Relaxed structures: Pd4Cu

Films of Pd4Cu with (110) faces were cut to different thicknesses. Each has the bulk's composition, and bare surfaces. Indices refer to the conventional cell of the ordered crystal (I4/mmm). On the cubic axes of the simpler crystal in which Cu and Pd aren't told apart, (110) is of the type {100}. The in-plane lattice was held at the bulk's, and all atoms relaxed.

Pd4Cu (I4/mmm), relaxed in r2SCAN:
{"group": "I4/mmm", "cell": {"a": 2.735, "c": 19.07}, "sites": [["Cu", "2a", 0, 0, 0], ["Pd", "4e", 0, 0, 0.1974], ["Pd", "4e", 0, 0, 0.4078]]}

Pd4Cu (I4/mmm), relaxed in PBEsol:
{"group": "I4/mmm", "cell": {"a": 2.718, "c": 18.878}, "sites": [["Cu", "2a", 0, 0, 0], ["Pd", "4e", 0, 0, 0.1977], ["Pd", "4e", 0, 0, 0.4071]]}

Pd4Cu (I4/mmm), relaxed in r2SCAN+D3(BJ):
{"group": "I4/mmm", "cell": {"a": 2.719, "c": 18.928}, "sites": [["Cu", "2a", 0, 0, 0], ["Pd", "4e", 0, 0, 0.1974], ["Pd", "4e", 0, 0, 0.4079]]}

The (110) surface of Pd4Cu (I4/mmm), 3.9 Å film, relaxed in r2SCAN:
10
Lattice="9.7282 0.0189 0 -0.7763 3.7892 0 0 0 14.9252" pbc="T T F"
Pd 1.766 0.362 6.492
Pd 5.632 1.154 6.517
Pd 3.32 2.654 6.517
Pd 7.186 3.446 6.492
Cu -0.388 1.895 6.632
Cu 0 0 8.293
Pd 3.708 0.76 8.408
Pd 7.574 1.552 8.433
Pd 1.378 2.256 8.433
Pd 5.244 3.049 8.408

The (110) surface of Pd4Cu (I4/mmm), 3.9 Å film, relaxed in PBEsol:
10
Lattice="9.6327 0.0119 0 -0.7714 3.7652 0 0 0 14.9252" pbc="T T F"
Pd 1.758 0.36 6.508
Pd 5.575 1.142 6.528
Pd 3.287 2.635 6.528
Pd 7.103 3.417 6.508
Cu -0.386 1.883 6.621
Cu 0 0 8.304
Pd 3.672 0.752 8.398
Pd 7.488 1.534 8.417
Pd 1.373 2.243 8.417
Pd 5.189 3.025 8.398

The (110) surface of Pd4Cu (I4/mmm), 3.9 Å film, relaxed in r2SCAN+D3(BJ):
10
Lattice="9.6584 0.0162 0 -0.7718 3.767 0 0 0 14.9252" pbc="T T F"
Pd 1.747 0.358 6.482
Pd 5.594 1.146 6.51
Pd 3.293 2.637 6.51
Pd 7.139 3.425 6.482
Cu -0.386 1.884 6.62
Cu 0 0 8.306
Pd 3.678 0.754 8.415
Pd 7.525 1.542 8.443
Pd 1.361 2.241 8.443
Pd 5.208 3.03 8.415

The (110) surface of Pd4Cu (I4/mmm), 5.8 Å film, relaxed in r2SCAN:
15
Lattice="9.7282 0.0189 0 -0.7763 3.7892 0 0 0 16.8504" pbc="T T F"
Pd 1.723 0.353 6.484
Pd 5.637 1.155 6.521
Pd 3.315 2.653 6.521
Pd 7.229 3.455 6.484
Cu -0.388 1.895 6.609
Cu 0 0 8.425
Pd 3.677 0.753 8.425
Pd 7.594 1.556 8.425
Pd 1.358 2.252 8.425
Pd 5.275 3.055 8.425
Cu -0.388 1.895 10.241
Pd 5.637 1.155 10.329
Pd 3.315 2.653 10.329
Pd 1.723 0.353 10.367
Pd 7.229 3.455 10.367

The (110) surface of Pd4Cu (I4/mmm), 5.8 Å film, relaxed in PBEsol:
15
Lattice="9.6327 0.0119 0 -0.7714 3.7652 0 0 0 16.8504" pbc="T T F"
Pd 1.722 0.353 6.506
Pd 5.577 1.143 6.533
Pd 3.285 2.635 6.533
Pd 7.139 3.424 6.506
Cu -0.386 1.883 6.616
Cu 0 0 8.425
Pd 3.65 0.748 8.425
Pd 7.504 1.537 8.425
Pd 1.357 2.24 8.425
Pd 5.211 3.029 8.425
Cu -0.386 1.883 10.234
Pd 1.722 0.353 10.344
Pd 5.577 1.143 10.317
Pd 3.285 2.635 10.317
Pd 7.139 3.424 10.344

The (110) surface of Pd4Cu (I4/mmm), 5.8 Å film, relaxed in r2SCAN+D3(BJ):
15
Lattice="9.6584 0.0162 0 -0.7718 3.767 0 0 0 16.8504" pbc="T T F"
Pd 1.709 0.35 6.471
Pd 5.597 1.147 6.51
Pd 3.29 2.637 6.51
Pd 7.178 3.433 6.471
Cu -0.386 1.884 6.598
Cu 0 0 8.425
Pd 3.65 0.748 8.425
Pd 7.54 1.545 8.425
Pd 1.347 2.238 8.425
Pd 5.236 3.035 8.425
Pd 5.597 1.147 10.341
Cu -0.386 1.884 10.253
Pd 3.29 2.637 10.341
Pd 1.709 0.35 10.379
Pd 7.178 3.433 10.379

The (110) surface of Pd4Cu (I4/mmm), 7.7 Å film, relaxed in r2SCAN:
20
Lattice="9.7282 0.0189 0 -0.7763 3.7892 0 0 0 18.7757" pbc="T T F"
Pd 1.728 0.354 6.494
Pd 5.633 1.154 6.523
Pd 3.319 2.654 6.523
Pd 7.224 3.454 6.494
Cu -0.388 1.895 6.579
Cu 0 0 8.408
Pd 3.682 0.754 8.433
Pd 7.618 1.561 8.429
Pd 1.334 2.247 8.429
Pd 5.27 3.054 8.433
Pd 1.722 0.353 10.347
Pd 5.658 1.159 10.342
Pd 3.294 2.649 10.342
Pd 7.23 3.455 10.347
Cu -0.388 1.895 10.368
Cu 0 0 12.197
Pd 3.707 0.76 12.253
Pd 7.612 1.559 12.281
Pd 1.34 2.249 12.281
Pd 5.245 3.049 12.253

The (110) surface of Pd4Cu (I4/mmm), 7.7 Å film, relaxed in PBEsol:
20
Lattice="9.6327 0.0119 0 -0.7714 3.7652 0 0 0 18.7757" pbc="T T F"
Pd 1.727 0.354 6.526
Pd 5.574 1.142 6.538
Pd 3.287 2.635 6.538
Pd 7.134 3.423 6.526
Cu -0.386 1.883 6.598
Cu 0 0 8.422
Pd 3.654 0.749 8.434
Pd 7.524 1.541 8.434
Pd 1.338 2.236 8.434
Pd 5.207 3.028 8.434
Pd 1.723 0.353 10.341
Pd 5.593 1.146 10.342
Pd 3.268 2.631 10.342
Pd 7.138 3.424 10.341
Cu -0.386 1.883 10.353
Cu 0 0 12.178
Pd 3.673 0.753 12.238
Pd 5.188 3.025 12.238
Pd 7.52 1.541 12.25
Pd 1.341 2.236 12.25

The (110) surface of Pd4Cu (I4/mmm), 7.7 Å film, relaxed in r2SCAN+D3(BJ):
20
Lattice="9.6584 0.0162 0 -0.7718 3.767 0 0 0 18.7757" pbc="T T F"
Pd 1.714 0.351 6.485
Pd 5.593 1.146 6.512
Pd 3.293 2.637 6.512
Pd 7.173 3.432 6.485
Cu -0.386 1.884 6.57
Cu 0 0 8.409
Pd 3.656 0.749 8.431
Pd 7.563 1.549 8.427
Pd 1.324 2.234 8.427
Pd 5.231 3.034 8.431
Pd 1.71 0.35 10.348
Pd 5.617 1.151 10.345
Pd 3.27 2.632 10.345
Pd 7.177 3.433 10.348
Cu -0.386 1.884 10.367
Cu 0 0 12.206
Pd 3.679 0.754 12.264
Pd 7.559 1.549 12.291
Pd 1.328 2.235 12.291
Pd 5.207 3.029 12.264
